Relaxed structures: TaW4N5

One point defect at a time was put into TaW4N5: Ta-on-W antisite (site 1 of 2); O interstitial. The perfect cell has 30 atoms. Its lattice was held, and the atoms relaxed.

A neutral Ta-on-W antisite (site 1 of 2) in TaW4N5 (Cm), 30-atom cell, relaxed in r2SCAN:
30
Lattice="2.8847 0 -4.9709 5.7694 0 4.9709 2.8847 -7.1785 2.4855" pbc="T T T"
N 5.782 -5.741 -2.32
N 5.79 -2.87 -2.336
N 2.891 -0.01 -2.306
N 5.769 -0.003 -2.307
W 4.329 -4.281 -1.497
W 4.33 -1.45 -1.49
N 2.892 -4.306 0.156
N 5.782 -4.302 0.165
N 8.628 -4.305 0.171
N 2.891 -1.447 0.158
N 5.776 -1.438 0.165
N 8.646 -1.447 0.166
W 4.328 -5.736 0.984
W 7.209 -5.734 1.002
W 1.447 -2.907 0.988
W 4.33 -2.883 0.967
W 7.212 -2.892 1.019
Ta 1.443 -0.02 0.998
Ta 4.327 -0.001 0.998
N 8.658 -5.73 2.65
N 5.74 -2.866 2.642
N 8.659 -2.873 2.646
N 5.757 -5.738 2.656
Ta 10.097 -7.177 3.485
Ta 4.326 -4.29 3.478
W 7.211 -4.272 3.489
W 7.207 -1.451 3.476
W 4.325 -1.43 3.482
N 8.651 -7.173 5.149
W 7.207 -5.723 5.963

A neutral Ta-on-W antisite (site 1 of 2) in TaW4N5 (Cm), 30-atom cell, relaxed in PBEsol:
30
Lattice="2.8701 0 -4.9544 5.7396 0 4.954 2.8698 -7.1483 2.477" pbc="T T T"
N 5.748 -5.715 -2.314
N 5.755 -2.856 -2.328
N 2.876 -0.007 -2.297
N 5.74 -0.002 -2.298
W 4.307 -4.267 -1.491
W 4.306 -1.443 -1.486
N 2.873 -4.29 0.156
N 5.749 -4.286 0.165
N 8.591 -4.288 0.17
N 2.874 -1.442 0.157
N 5.745 -1.435 0.162
N 8.603 -1.442 0.162
W 4.304 -5.713 0.98
W 7.173 -5.711 1
W 1.437 -2.888 0.986
W 4.306 -2.871 0.968
W 7.175 -2.877 1.011
Ta 1.435 -0.017 0.994
Ta 4.305 -0.001 0.994
Ta 7.175 0 0.995
N 5.731 -5.713 2.644
N 8.613 -5.705 2.641
N 5.718 -2.852 2.632
N 8.613 -2.861 2.637
Ta 4.304 -4.273 3.467
W 7.174 -4.262 3.474
W 4.304 -1.424 3.469
W 7.172 -1.442 3.467
N 8.608 -7.144 5.132
W 7.171 -5.702 5.945

A neutral O interstitial in TaW4N5 (Cm), 30-atom cell, relaxed in r2SCAN:
31
Lattice="2.8847 0 -4.9709 5.7694 0 4.9709 2.8847 -7.1785 2.4855" pbc="T T T"
N 5.828 -5.646 -2.319
N 5.835 -2.874 -2.298
N 2.926 -0.004 -2.31
W 4.26 -4.225 -1.577
W 4.399 -1.468 -1.452
N 8.654 -7.147 0.192
N 3.062 -4.365 0.16
N 5.802 -4.34 0.152
N 2.938 -1.423 0.166
N 5.819 -1.427 0.186
N 8.639 -4.335 0.261
O 8.708 -1.952 0.852
W 4.379 -5.763 1.009
W 7.209 -5.745 0.994
W 1.686 -3.049 1.021
W 4.387 -2.897 0.993
W 7.119 -3.049 1.172
N 8.639 -5.729 2.642
N 5.771 -5.733 2.687
N 5.655 -2.879 2.73
N 8.383 -3.013 2.831
W 4.313 -1.41 3.437
W 7.258 -1.413 3.419
Ta 7.228 -7.169 3.487
Ta 4.375 -7.11 3.492
Ta 10.096 -7.064 3.479
W 4.296 -4.287 3.532
W 7.108 -4.326 3.609
N 5.785 -0.997 4.812
N 8.672 -7.131 5.104
W 7.231 -5.69 5.989

A neutral O interstitial in TaW4N5 (Cm), 30-atom cell, relaxed in PBEsol:
31
Lattice="2.8701 0 -4.9544 5.7396 0 4.954 2.8698 -7.1483 2.477" pbc="T T T"
N 5.799 -5.626 -2.305
N 5.786 -2.863 -2.287
W 4.274 -4.245 -1.526
W 4.341 -1.465 -1.447
N 5.78 -7.141 0.184
N 8.605 -7.118 0.193
N 3.009 -4.358 0.159
N 5.756 -4.327 0.161
N 2.906 -1.428 0.17
N 5.77 -1.434 0.182
N 8.616 -4.304 0.251
O 8.659 -1.901 0.856
W 4.345 -5.739 1.007
W 7.175 -5.718 0.993
W 1.66 -3.025 1.019
W 4.356 -2.88 0.998
W 7.086 -3.027 1.158
N 8.601 -5.707 2.64
N 5.739 -5.698 2.681
N 5.639 -2.861 2.712
N 8.438 -2.978 2.804
W 4.274 -1.406 3.422
W 7.217 -1.417 3.404
Ta 4.346 -7.089 3.48
Ta 7.184 -7.141 3.474
Ta 10.041 -7.059 3.462
W 4.288 -4.266 3.523
W 7.115 -4.298 3.583
N 5.752 -0.983 4.761
N 8.622 -7.105 5.082
W 7.191 -5.68 5.963
